Relaxed structures: Pb4CdS5

Films of Pb4CdS5 with (110) faces were cut to different thicknesses. Each has the bulk's composition, and bare surfaces. Indices refer to the conventional cell of the ordered crystal (I4). On the cubic axes of the simpler crystal in which Cd and Pb aren't told apart, (110) is of the type {210}. The in-plane lattice was held at the bulk's, and all atoms relaxed.

The (110) surface of Pb4CdS5 (I4), 6.5 Å film, relaxed in HSE06:
10
Lattice="5.9602 0 0 -2.9801 6.5498 0 0 0 18.1522" pbc="T T F"
Pb 2.86 1.217 6.705
S 0.162 1.11 6.894
Pb -0.02 3.756 7.693
S 3.04 3.621 7.912
S 3.168 0 9.076
Cd 5.802 0 9.076
S 0.06 2.929 10.24
Pb 2.96 2.794 10.46
S 3.142 5.44 11.258
Pb -0.12 5.332 11.447

The (110) surface of Pb4CdS5 (I4), 6.5 Å film, relaxed in PBEsol:
10
Lattice="5.868 0 0 -2.934 6.4736 0 0 0 18.1522" pbc="T T F"
Pb 2.853 1.229 6.714
S 0.117 1.091 6.887
Pb -0.003 3.748 7.688
S 2.975 3.632 7.937
S 3.09 0 9.076
Cd 5.755 0 9.076
S 0.041 2.842 10.216
Pb 2.931 2.725 10.464
S 3.051 5.382 11.265
Pb -0.081 5.245 11.438

The (110) surface of Pb4CdS5 (I4), 6.5 Å film, relaxed in r2SCAN:
10
Lattice="5.9493 0 0 -2.9746 6.5539 0 0 0 18.1522" pbc="T T F"
Pb 2.866 1.228 6.702
S 0.149 1.106 6.884
Pb -0.018 3.772 7.675
S 3.026 3.64 7.928
S 3.153 0 9.076
Cd 5.816 0 9.076
S 0.052 2.914 10.224
Pb 2.956 2.782 10.478
S 3.124 5.448 11.268
Pb -0.108 5.326 11.45

The (110) surface of Pb4CdS5 (I4), 12.9 Å film, relaxed in HSE06:
20
Lattice="5.9602 0 0 -2.9801 6.5498 0 0 0 24.6259" pbc="T T F"
Pb 2.876 1.055 6.641
S 0.151 0.99 6.835
Pb -0.024 3.609 7.623
S 3.049 3.521 7.695
Cd 5.777 0.075 9.137
S 0.156 6.466 9.087
S 0.045 2.666 10.184
Pb 2.966 2.624 10.253
S 3.12 5.389 11.33
Pb -0.041 5.252 11.596
Pb -0.041 1.298 13.03
S 3.12 1.161 13.296
S 0.045 3.883 14.442
Pb 2.966 3.926 14.373
S 0.156 0.084 15.539
Cd -0.183 6.475 15.489
S 3.049 3.029 16.931
Pb -0.024 2.941 17.003
S 0.151 5.559 17.791
Pb 2.876 5.495 17.985

The (110) surface of Pb4CdS5 (I4), 12.9 Å film, relaxed in PBEsol:
20
Lattice="5.868 0 0 -2.934 6.4736 0 0 0 24.6259" pbc="T T F"
Pb 2.869 1.173 6.712
S 0.112 1.007 6.881
Pb -0.005 3.624 7.751
S 2.976 3.643 7.847
S 0.107 6.39 9.087
Cd 2.801 6.357 9.082
S 0.035 2.571 10.276
Pb 2.946 2.54 10.361
S 3.014 5.3 11.379
Pb 0.006 5.167 11.648
Pb 0.006 1.307 12.977
S 3.014 1.174 13.247
S 0.035 3.903 14.35
Pb 2.946 3.934 14.265
S 0.107 0.084 15.539
Cd 2.801 0.117 15.544
S 2.976 2.831 16.779
Pb -0.005 2.85 16.875
S 0.112 5.467 17.744
Pb 2.869 5.301 17.914

The (110) surface of Pb4CdS5 (I4), 12.9 Å film, relaxed in r2SCAN:
20
Lattice="5.9493 0 0 -2.9746 6.5539 0 0 0 24.6259" pbc="T T F"
Pb 2.879 1.123 6.646
S 0.143 1.01 6.826
Pb -0.023 3.643 7.651
S 3.028 3.599 7.755
S 0.14 6.478 9.069
Cd 2.826 6.544 9.087
S 0.035 2.646 10.203
Pb 2.967 2.607 10.297
S 3.097 5.39 11.335
Pb -0.024 5.244 11.606
Pb -0.024 1.31 13.02
S 3.097 1.164 13.291
Pb 2.967 3.947 14.329
S 0.035 3.908 14.423
Cd 2.826 0.01 15.538
S 0.14 0.076 15.557
S 3.028 2.955 16.871
Pb -0.023 2.911 16.975
S 0.143 5.544 17.8
Pb 2.879 5.431 17.98

The (110) surface of Pb4CdS5 (I4), 19.4 Å film, relaxed in HSE06:
30
Lattice="5.9602 0 0 -2.9801 6.5498 0 0 0 31.0996" pbc="T T F"
Pb 2.877 1.033 6.594
S 0.15 0.945 6.815
Pb -0.028 3.558 7.607
S 3.049 3.5 7.667
S 0.143 6.436 9.03
Cd 5.769 0 9.107
Pb 2.967 2.55 10.214
S 0.04 2.608 10.173
S 3.098 5.348 11.341
Pb -0.03 5.204 11.582
Pb -0.028 1.237 12.99
S 3.119 1.125 13.222
S 0.049 3.945 14.344
Pb 2.969 3.862 14.281
S 0.142 0 15.55
Cd 2.817 0 15.55
S 3.029 2.605 16.756
Pb -0.011 2.688 16.819
S 0.139 5.425 17.878
Pb 2.952 5.313 18.109
Pb 2.95 1.345 19.518
S 0.118 1.202 19.759
S 3.02 3.942 20.927
Pb -0.013 4 20.886
Cd 5.769 0 21.992
S 3.123 0.114 22.07
S 0.069 3.049 23.433
Pb 2.952 2.992 23.493
S 3.13 5.605 24.285
Pb -0.103 5.517 24.506

The (110) surface of Pb4CdS5 (I4), 19.4 Å film, relaxed in PBEsol:
30
Lattice="5.868 0 0 -2.934 6.4736 0 0 0 31.0996" pbc="T T F"
Pb 2.869 1.163 6.712
S 0.114 0.966 6.906
Pb -0.006 3.58 7.764
S 2.977 3.635 7.863
Cd 2.797 6.289 9.102
S 0.1 6.369 9.077
S 0.032 2.528 10.284
Pb 2.945 2.479 10.367
S 2.998 5.262 11.447
Pb 0.01 5.119 11.656
Pb 0.01 1.246 12.992
S 3.009 1.14 13.217
Pb 2.946 3.859 14.272
S 0.042 3.958 14.343
S 0.09 0 15.55
Cd 2.811 0 15.55
S 2.976 2.516 16.756
Pb 0.012 2.614 16.828
S 0.075 5.333 17.882
Pb 2.943 5.227 18.108
Pb 2.944 1.355 19.444
S 0.064 1.212 19.653
Pb 0.011 3.995 20.733
S 2.966 3.945 20.815
S 3.034 0.105 22.023
Cd 5.731 0.185 21.998
S 0.043 2.838 23.237
Pb 2.928 2.893 23.335
S 3.048 5.507 24.194
Pb -0.065 5.311 24.388

The (110) surface of Pb4CdS5 (I4), 19.4 Å film, relaxed in r2SCAN:
30
Lattice="5.9493 0 0 -2.9746 6.5539 0 0 0 31.0996" pbc="T T F"
Pb 2.873 1.12 6.605
S 0.142 0.967 6.809
Pb -0.029 3.595 7.637
S 3.024 3.6 7.74
Cd 2.819 6.443 9.05
S 0.127 6.455 9.011
S 0.028 2.59 10.184
Pb 2.968 2.53 10.265
S 3.07 5.347 11.359
Pb -0.012 5.19 11.588
Pb -0.014 1.241 12.975
S 3.099 1.131 13.214
Pb 2.975 3.879 14.276
S 0.047 3.974 14.339
S 0.126 0 15.55
Cd 2.848 0 15.55
S 3.022 2.58 16.76
Pb 0 2.675 16.824
S 0.124 5.423 17.886
Pb 2.961 5.313 18.125
Pb 2.962 1.364 19.512
S 0.095 1.207 19.741
Pb -0.007 4.024 20.834
S 3.003 3.964 20.915
Cd 5.794 0.111 22.05
S 3.101 0.099 22.089
S 0.049 2.954 23.36
Pb 2.946 2.959 23.462
S 3.117 5.587 24.291
Pb -0.102 5.434 24.495
